Relaxed structures: Si6GeCSn4

The amount of Al in Si6GeCSn4 was varied, by putting it in place of one Si atom (site 2 of 6) in cells of 24 and 12 atoms. In each cell the atoms and the lattice relaxed.

Si6GeCSn4 (Pm), relaxed in r2SCAN (VASP):
{"group": "Pm", "cell": {"a": 5.667, "b": 3.85, "c": 12.247, "beta": 90.21}, "sites": [["C", "1a", 0.5006, 0, 0.6483], ["Ge", "1b", 0.0205, 0.5, 0.1528], ["Si", "1a", 0.2541, 0, 0.5411], ["Si", "1a", 0.2635, 0, 0.1531], ["Si", "1a", 0.5171, 0, 0.0024], ["Si", "1b", 0.007, 0.5, 0.5338], ["Si", "1b", 0.6652, 0.5, 0.6482], ["Si", "1b", 0.751, 0.5, 0.005], ["Sn", "1a", 0.3047, 0, 0.8091], ["Sn", "1a", 0.4575, 0, 0.347], ["Sn", "1b", 0.8121, 0.5, 0.3432], ["Sn", "1b", 0.9467, 0.5, 0.8159]]}

Si6GeCSn4 (Pm), relaxed in PBEsol (VASP):
{"group": "Pm", "cell": {"a": 5.64, "b": 3.811, "c": 12.257, "beta": 90.11}, "sites": [["C", "1a", 0.5017, 0, 0.648], ["Ge", "1b", 0.0201, 0.5, 0.1527], ["Si", "1a", 0.2533, 0, 0.5424], ["Si", "1a", 0.267, 0, 0.1538], ["Si", "1a", 0.517, 0, 0.0015], ["Si", "1b", 0.0045, 0.5, 0.5357], ["Si", "1b", 0.659, 0.5, 0.6475], ["Si", "1b", 0.7543, 0.5, 0.0038], ["Sn", "1a", 0.3079, 0, 0.8084], ["Sn", "1a", 0.4541, 0, 0.3484], ["Sn", "1b", 0.8163, 0.5, 0.3441], ["Sn", "1b", 0.9446, 0.5, 0.8137]]}

Al substituting for Si (site 2 of 6) in Si6GeCSn4 (Pm), 8.33% Al, relaxed in r2SCAN (VASP):
24
Lattice="0.0019 -5.7347 -3.834 -0.0019 5.7347 -3.834 12.2655 0.0217 -3.834" pbc="T T T"
Si 6.581 -0.063 -9.585
Sn 10.041 0.305 -9.585
C 7.937 -2.868 -7.655
Si 6.621 -1.47 -7.659
C 7.935 2.867 -7.681
Sn 9.902 4.002 -7.732
Sn 9.904 -1.732 -7.604
Sn 4.274 -4.69 -5.751
Si 7.973 -3.844 -5.751
Ge 1.853 -0.119 -5.751
Si 6.51 -0.034 -5.751
Sn 10.003 0.392 -5.751
Sn 4.181 1.077 -5.751
Si 0.068 1.457 -5.751
Si 7.915 1.904 -5.751
Sn 4.24 -2.63 -3.857
Si 0.011 2.821 -3.882
Si 1.882 4.245 -3.859
Si 0.013 -2.914 -3.786
Si 1.884 -1.49 -3.809
Si 6.621 -1.47 -3.843
Sn 4.238 3.104 -3.81
Ge 1.954 -0.095 -1.917
Al 0.112 1.463 -1.917

Al substituting for Si (site 2 of 6) in Si6GeCSn4 (Pm), 8.33% Al, relaxed in PBEsol (VASP):
24
Lattice="0.006 -5.7088 -3.6837 -0.006 5.7088 -3.6837 12.5373 0.0129 -3.6837" pbc="T T T"
Si 6.756 -0.05 -9.209
Sn 10.24 0.337 -9.209
Sn 10.11 3.9 -7.463
C 8.097 -2.865 -7.351
C 8.091 2.844 -7.384
Sn 10.116 -1.809 -7.272
Si 6.8 -1.471 -7.35
Sn 4.384 -4.777 -5.526
Si 8.135 -3.82 -5.526
Ge 1.875 -0.097 -5.526
Si 6.673 0.002 -5.526
Sn 10.197 0.47 -5.526
Sn 4.275 1.004 -5.526
Si 0.049 1.426 -5.526
Si 8.066 1.922 -5.526
Sn 4.366 -2.533 -3.739
Si 1.935 -1.536 -3.666
Si 6.8 -1.471 -3.701
Si 0.007 2.847 -3.722
Si 1.929 4.173 -3.701
Si 0.013 -2.862 -3.645
Sn 4.36 3.176 -3.628
Ge 1.996 -0.089 -1.842
Al 0.104 1.408 -1.842

Al substituting for Si (site 2 of 6) in Si6GeCSn4 (Pm), 16.7% Al, relaxed in r2SCAN (VASP):
12
Lattice="0 0 -3.5945 0.0043 -5.7918 0 -12.8105 -0.0179 0" pbc="T T T"
Sn -2.361 -5.368 -1.797
Sn -8.374 -4.864 -1.797
Al -12.705 -4.378 -1.797
Si -4.545 -3.945 -1.797
Ge -10.792 -0.09 -1.797
Si -5.976 -0.06 -1.797
C -4.582 -2.94 0
Si -12.787 -2.767 0
Sn -8.348 -2.587 0
Sn -2.504 -1.862 0
Si -10.794 -1.575 0
Si -5.882 -1.546 0

Al substituting for Si (site 2 of 6) in Si6GeCSn4 (Pm), 16.7% Al, relaxed in PBEsol (VASP):
12
Lattice="0 0 -3.5417 0.0135 -5.7327 0 -12.9111 0.0025 0" pbc="T T T"
Sn -2.392 -5.283 -1.771
Sn -8.423 -4.836 -1.771
Al -12.809 -4.341 -1.771
Si -4.58 -3.876 -1.771
Ge -10.873 -0.071 -1.771
Si -6.017 -0.029 -1.771
C -4.616 -2.9 0
Si -12.9 -2.685 0
Sn -8.384 -2.525 0
Sn -2.537 -1.861 0
Si -10.855 -1.585 0
Si -5.918 -1.52 0
